Hg4ZnTe5 (Imm2)

The starting structure is that of HgTe (F-43m), with 1/5 of the Hg replaced by Zn in one ordered arrangement.

Method
LDA: plane-wave DFT (GPAW), gave the structure
PET-OMat-S+D3(BJ): machine-learned potential, relaxed for itself

Computing times, on virtual CPUs of a shared server
Method | k-points | One run
LDA (GPAW) | 5×5×5 | 6.1 min on 6 CPUs
PET-OMat-S+D3(BJ) | n/a | under 1 s on 1 CPU
One run is the wall time to compute the 10-atom cell from scratch, at fixed geometry with those k-points, plus any analysis of its bands, orbitals and charges, which differs between methods.

Structure
The crystal is orthorhombic (Imm2). Its primitive cell in POSCAR format:
Hg4ZnTe5
1.0
-4.4816 0 0
0 0 -6.3282
2.2408 -11.1988 -3.1641
Zn Te Hg
1 5 4
Direct
0 0.9991 0
0.9064 0.8519 0.8128
0.3002 0.4588 0.6003
0.6998 0.0591 0.3997
0.0936 0.6647 0.1872
0.5 0.218 0
0.404 0.5941 0.8081
0.8033 0.1978 0.6066
0.1967 0.8044 0.3934
0.596 0.4022 0.1919

Zn has 4 Te at 2.59 to 2.63 Å; Hg has 4 Te at 2.77 to 2.79 Å.

Stability
At 0 K, LDA finds no imaginary vibration at the zone centre.

Properties
Formation energy (eV/atom): LDA gives −0.206, PET-OMat-S+D3(BJ) gives −0.140
Volume per atom (Å³): LDA gives 31.76, PET-OMat-S+D3(BJ) gives 33.66
Bulk modulus (GPa): LDA gives 49, PET-OMat-S+D3(BJ) gives 40
Highest TO phonon at Γ (cm⁻¹): LDA gives 182, PET-OMat-S+D3(BJ) gives 174

It has no band gap in LDA. In Quantum ESPRESSO, LDA gives a formation energy of −0.156 eV/atom. The force field Stillinger-Weber disagrees on the highest TO phonon at Γ, giving 257 cm⁻¹.